Relaxed structures: Cd3Hg3Zn2Se8

In Cd3Hg3Zn2Se8, one Se atom in 16 (next to 2 Cd, 1 Hg and 1 Zn) was replaced by P or Sb. All runs used one cell of 32 atoms, in which the atoms and the lattice relaxed.

Cd3Hg3Zn2Se8 (Cmm2), relaxed in r2SCAN:
{"group": "Cmm2", "cell": {"a": 8.535, "b": 8.538, "c": 12.044}, "sites": [["Cd", "2b", 0, 0.5, 0.5004], ["Cd", "4c", 0.25, 0.25, 0.7495], ["Hg", "2b", 0, 0.5, 0.9991], ["Hg", "4c", 0.25, 0.25, 0.2505], ["Se", "4d", 0.2359, 0, 0.1177], ["Se", "4d", 0.238, 0, 0.6191], ["Se", "4e", 0, 0.2357, 0.8796], ["Se", "4e", 0, 0.2371, 0.3837], ["Zn", "2a", 0, 0, 0.5016], ["Zn", "2a", 0, 0, 0.9987]]}

P substituting for Se (next to 2 Cd, 1 Hg and 1 Zn) in Cd3Hg3Zn2Se8 (Cmm2), 1 in 16, relaxed in r2SCAN:
32
Lattice="8.4567 0 0 0 -8.482 -0.0153 -4.2284 -4.2624 -12.1259" pbc="T T T"
Zn 0 -8.584 -12.081
Hg 4.228 -8.534 -12.104
Hg 0 -12.473 -11.926
Se 0 -6.465 -10.755
Se 4.228 -10.769 -10.665
Se 4.228 -6.274 -10.68
P 0 -10.415 -10.644
Cd -2.018 -10.617 -9.148
Cd 2.018 -10.617 -9.148
Cd -2.078 -6.38 -9.127
Cd 2.078 -6.38 -9.127
Se -2.018 -8.493 -7.527
Se 2.018 -8.493 -7.527
Se -2.219 -4.256 -7.533
Se 2.219 -4.256 -7.533
Zn 0 -8.484 -6.11
Cd 4.228 -8.477 -6.08
Cd 0 -4.259 -6.091
Zn 4.228 -4.263 -6.1
Se 0 -6.484 -4.655
Se 4.228 -2.245 -4.668
Se 0 -2.024 -4.666
Se 4.228 -6.26 -4.642
Hg 2.105 -6.411 -3.014
Hg 6.352 -6.411 -3.014
Hg 2.114 -2.136 -3.042
Hg 6.342 -2.136 -3.042
Se 2.037 -8.525 -1.42
Se 6.42 -8.525 -1.42
Se 2.233 -4.259 -1.442
Se 6.224 -4.259 -1.442
Zn 0 -0.007 -0.011

P substituting for Se (next to 2 Cd, 1 Hg and 1 Zn) in Cd3Hg3Zn2Se8 (Cmm2), 1 in 16, relaxed in PBEsol:
32
Lattice="8.399 0 0 0 -8.412 -0.0133 -4.1995 -4.2245 -12.0261" pbc="T T T"
Zn 0 -8.514 -11.979
Hg 4.199 -8.465 -11.997
Hg 0 -12.388 -11.846
Se 0 -6.408 -10.661
Se 4.199 -10.674 -10.565
P 0 -10.341 -10.556
Se 4.199 -6.222 -10.588
Cd -1.999 -10.529 -9.076
Cd 1.999 -10.529 -9.076
Cd -2.065 -6.326 -9.049
Cd 2.065 -6.326 -9.049
Se -2.007 -8.425 -7.466
Se 2.007 -8.425 -7.466
Se -2.203 -4.217 -7.473
Se 2.203 -4.217 -7.473
Zn 0 -8.412 -6.059
Cd 4.199 -8.406 -6.032
Cd 0 -4.224 -6.047
Zn 4.199 -4.226 -6.047
Se 0 -6.425 -4.611
Se 4.199 -6.211 -4.597
Se 4.199 -2.22 -4.623
Se 0 -2.011 -4.625
Hg 2.09 -6.348 -2.99
Hg 6.309 -6.348 -2.99
Hg 2.098 -2.116 -3.019
Hg 6.301 -2.116 -3.019
Se 2.027 -8.45 -1.409
Se 6.372 -8.45 -1.409
Se 2.213 -4.218 -1.427
Se 6.186 -4.218 -1.427
Zn 0 -0.003 -0.008

Sb substituting for Se (next to 2 Cd, 1 Hg and 1 Zn) in Cd3Hg3Zn2Se8 (Cmm2), 1 in 16, relaxed in r2SCAN:
32
Lattice="8.4785 0 0 0 -8.5427 0.0098 -4.2392 -4.2577 -12.2476" pbc="T T T"
Hg 0 -12.721 -12.167
Hg 4.239 -8.52 -12.205
Se 4.239 -10.789 -10.766
Se 0 -6.515 -10.818
Se 4.239 -6.258 -10.783
Sb 0 -10.455 -10.744
Cd -2.111 -6.415 -9.208
Cd 2.111 -6.415 -9.208
Cd -2.177 -10.702 -9.036
Cd 2.177 -10.702 -9.036
Se -2.053 -8.497 -7.552
Se 2.053 -8.497 -7.552
Se -2.253 -4.328 -7.548
Se 2.253 -4.328 -7.548
Zn 0 -8.498 -6.166
Cd 0 -4.306 -6.143
Zn 4.239 -4.313 -6.074
Cd 4.239 -8.488 -6.049
Se 0 -2.016 -4.807
Se 0 -6.517 -4.685
Se 4.239 -2.24 -4.719
Se 4.239 -6.286 -4.599
Hg 2.076 -2.128 -3.149
Hg 6.403 -2.128 -3.149
Hg 2.089 -6.448 -3.004
Hg 6.389 -6.448 -3.004
Se 1.999 -8.6 -1.457
Se 6.48 -8.6 -1.457
Se 2.19 -4.229 -1.505
Se 6.289 -4.229 -1.505
Zn 4.239 -4.185 -0.144
Zn 0 -8.548 -0.009

Sb substituting for Se (next to 2 Cd, 1 Hg and 1 Zn) in Cd3Hg3Zn2Se8 (Cmm2), 1 in 16, relaxed in PBEsol:
32
Lattice="8.4148 0 0 0 -8.4644 0.0126 -4.2074 -4.2145 -12.1694" pbc="T T T"
Hg 0 -12.634 -12.109
Hg 4.207 -8.44 -12.115
Se 4.207 -10.68 -10.686
Sb 0 -10.366 -10.679
Se 0 -6.463 -10.74
Se 4.207 -6.198 -10.708
Cd -2.098 -6.355 -9.145
Cd 2.098 -6.355 -9.145
Cd -2.156 -10.601 -8.979
Cd 2.156 -10.601 -8.979
Se -2.039 -8.419 -7.503
Se 2.039 -8.419 -7.503
Se -2.233 -4.285 -7.502
Se 2.233 -4.285 -7.502
Zn 0 -8.42 -6.124
Cd 0 -4.262 -6.106
Cd 4.207 -8.413 -6.014
Zn 4.207 -4.272 -6.035
Se 0 -1.998 -4.768
Se 4.207 -2.214 -4.682
Se 0 -6.451 -4.649
Se 4.207 -6.233 -4.566
Hg 2.062 -2.101 -3.128
Hg 6.353 -2.101 -3.128
Hg 2.074 -6.376 -2.989
Hg 6.34 -6.376 -2.989
Se 2.164 -4.185 -1.493
Se 6.251 -4.185 -1.493
Se 1.988 -8.511 -1.443
Se 6.427 -8.511 -1.443
Zn 4.207 -4.152 -0.155
Zn 0 -8.463 0.003
